Relaxed structures: Mg2La3Sn

A uniaxial stress strained Mg2La3Sn along [010]. Positive strain is tensile. Indices refer to the conventional cell of the ordered crystal (Cmmm). On the tetragonal axes of the simpler crystal in which Mg and Sn aren't told apart, [010] is of the type <110>. The atoms and the rest of the lattice relaxed, so that the only stress is the imposed one.

Mg2La3Sn (Cmmm), relaxed in BEEF-vdW (VASP):
{"group": "Cmmm", "cell": {"a": 5.377, "b": 16.227, "c": 4.298}, "sites": [["La", "2a", 0, 0, 0], ["La", "4i", 0, 0.3382, 0], ["Mg", "4j", 0, 0.1748, 0.5], ["Sn", "2c", 0, 0.5, 0.5]]}

Mg2La3Sn (Cmmm), -1.2% uniaxial strain along [010], relaxed in r2SCAN (VASP):
{"group": "Cmmm", "cell": {"a": 5.338, "b": 15.994, "c": 4.349}, "sites": [["La", "2a", 0, 0, 0], ["La", "4i", 0, 0.3392, 0], ["Mg", "4j", 0, 0.176, 0.5], ["Sn", "2c", 0, 0.5, 0.5]]}

Mg2La3Sn (Cmmm), -1.2% uniaxial strain along [010], relaxed in PBEsol (VASP):
{"group": "Cmmm", "cell": {"a": 5.202, "b": 15.513, "c": 4.364}, "sites": [["La", "2a", 0, 0, 0], ["La", "4i", 0, 0.3387, 0], ["Mg", "4j", 0, 0.1731, 0.5], ["Sn", "2c", 0, 0.5, 0.5]]}

Mg2La3Sn (Cmmm), -1.2% uniaxial strain along [010], relaxed in BEEF-vdW (VASP):
{"group": "Cmmm", "cell": {"a": 5.354, "b": 16.032, "c": 4.348}, "sites": [["La", "2a", 0, 0, 0], ["La", "4i", 0, 0.3381, 0], ["Mg", "4j", 0, 0.1744, 0.5], ["Sn", "2c", 0, 0.5, 0.5]]}

Mg2La3Sn (Cmmm), +1.2% uniaxial strain along [010], relaxed in r2SCAN (VASP):
{"group": "Cmmm", "cell": {"a": 5.379, "b": 16.382, "c": 4.262}, "sites": [["La", "2a", 0, 0, 0], ["La", "4i", 0, 0.3396, 0], ["Mg", "4j", 0, 0.1772, 0.5], ["Sn", "2c", 0, 0.5, 0.5]]}

Mg2La3Sn (Cmmm), +1.2% uniaxial strain along [010], relaxed in PBEsol (VASP):
{"group": "Cmmm", "cell": {"a": 5.255, "b": 15.889, "c": 4.262}, "sites": [["La", "2a", 0, 0, 0], ["La", "4i", 0, 0.3391, 0], ["Mg", "4j", 0, 0.1741, 0.5], ["Sn", "2c", 0, 0.5, 0.5]]}

Mg2La3Sn (Cmmm), +1.2% uniaxial strain along [010], relaxed in BEEF-vdW (VASP):
{"group": "Cmmm", "cell": {"a": 5.407, "b": 16.421, "c": 4.24}, "sites": [["La", "2a", 0, 0, 0], ["La", "4i", 0, 0.338, 0], ["Mg", "4j", 0, 0.175, 0.5], ["Sn", "2c", 0, 0.5, 0.5]]}

Mg2La3Sn (Cmmm), +2.4% uniaxial strain along [010], relaxed in r2SCAN (VASP):
{"group": "Cmmm", "cell": {"a": 5.403, "b": 16.577, "c": 4.211}, "sites": [["La", "2a", 0, 0, 0], ["La", "4i", 0, 0.3395, 0], ["Mg", "4j", 0, 0.1775, 0.5], ["Sn", "2c", 0, 0.5, 0.5]]}

Mg2La3Sn (Cmmm), +2.4% uniaxial strain along [010], relaxed in PBEsol (VASP):
{"group": "Cmmm", "cell": {"a": 5.283, "b": 16.078, "c": 4.207}, "sites": [["La", "2a", 0, 0, 0], ["La", "4i", 0, 0.3391, 0], ["Mg", "4j", 0, 0.1745, 0.5], ["Sn", "2c", 0, 0.5, 0.5]]}

Mg2La3Sn (Cmmm), +2.4% uniaxial strain along [010], relaxed in BEEF-vdW (VASP):
{"group": "Cmmm", "cell": {"a": 5.439, "b": 16.616, "c": 4.179}, "sites": [["La", "2a", 0, 0, 0], ["La", "4i", 0, 0.3378, 0], ["Mg", "4j", 0, 0.175, 0.5], ["Sn", "2c", 0, 0.5, 0.5]]}

Mg2La3Sn (Cmmm), +2.4% uniaxial strain along [010], other dimensions held, relaxed in r2SCAN (VASP):
{"group": "Cmmm", "cell": {"a": 5.358, "b": 16.577, "c": 4.306}, "sites": [["La", "2a", 0, 0, 0], ["La", "4i", 0, 0.3403, 0], ["Mg", "4j", 0, 0.1783, 0.5], ["Sn", "2c", 0, 0.5, 0.5]]}

Mg2La3Sn (Cmmm), +2.4% uniaxial strain along [010], other dimensions held, relaxed in PBEsol (VASP):
{"group": "Cmmm", "cell": {"a": 5.229, "b": 16.078, "c": 4.313}, "sites": [["La", "2a", 0, 0, 0], ["La", "4i", 0, 0.3399, 0], ["Mg", "4j", 0, 0.1749, 0.5], ["Sn", "2c", 0, 0.5, 0.5]]}

Mg2La3Sn (Cmmm), +2.4% uniaxial strain along [010], other dimensions held, relaxed in BEEF-vdW (VASP):
{"group": "Cmmm", "cell": {"a": 5.377, "b": 16.616, "c": 4.299}, "sites": [["La", "2a", 0, 0, 0], ["La", "4i", 0, 0.3387, 0], ["Mg", "4j", 0, 0.1759, 0.5], ["Sn", "2c", 0, 0.5, 0.5]]}
